Computed properties of In4Al3P6Bi (Cm)

This crystal was modelled from In4Al3P6Sb (Cm; itself made from InP by substitution) by replacing Sb by Bi.

We optimised the atoms and lattice with plane-wave r2SCAN in our DFT code, keeping the symmetry. We then ran the hybrid HSE06 (our DFT code) on the result. For comparison we relaxed it with PBEsol (our DFT code).

Computing times, on virtual CPUs of a shared AMD EPYC server
Method | k-points | One run
r2SCAN (our DFT code) | 6×6×2 | 1.7 min on 1 CPU
PBEsol (our DFT code) | 6×6×2 | 69 s on 1 CPU
r2SCAN+D3(BJ)-ATM (our DFT code) | 6×6×2 | 57 s on 1 CPU
TASK (VASP) | 6×6×2 | not given
HSE06 (our DFT code) | 4×4×1 | 75 s on 1 CPU
HISS+SOC (our DFT code) | 4×4×1 | 2.7 min on 4 CPUs
One run is the wall time to compute the 14-atom cell from scratch, at fixed geometry with those k-points, plus any analysis of its bands, orbitals and charges, which differs between methods.

Spin-orbit coupling is left out of the properties listed below, though the crystal holds Bi. The formation energy's elemental references include orthorhombic P.

Property | Method and value
Band gap (eV) | r2SCAN gives 0.95, HSE06 gives 1.22, PBEsol gives 0.48
Formation energy (eV/atom) | r2SCAN gives −0.421, PBEsol gives −0.265
Volume per atom (Å³) | r2SCAN gives 24.75, PBEsol gives 24.48
Bulk modulus (GPa) | PBEsol gives 68

In r2SCAN the conduction edge is mainly In s and P s. TASK in the program VASP disagrees on the band gap, giving 1.64 eV. The tight-binding model GFN1-xTB has no result, as it failed a test of convergence.

At 0 K, r2SCAN finds no imaginary vibration at the zone centre.

The crystal is monoclinic (Cm). Its primitive cell in fractional coordinates:
a, b, c = 7.109, 7.109, 12.401 Å; α, β, γ = 95.71°, 95.71°, 33.78°
Al 0.9992 0.9992 0.0016
Al 0.1491 0.1491 0.542
Al 0.8609 0.8609 0.4306
P 0.3208 0.3208 0.521
P 0.0294 0.0294 0.3891
P 0.7576 0.7576 0.2643
P 0.4666 0.4666 0.0945
P 0.1701 0.1701 0.9806
P 0.895 0.895 0.8348
In 0.7163 0.7163 0.877
In 0.4126 0.4126 0.7153
In 0.5701 0.5701 0.2799
In 0.2904 0.2904 0.1527
Bi 0.612 0.612 0.6666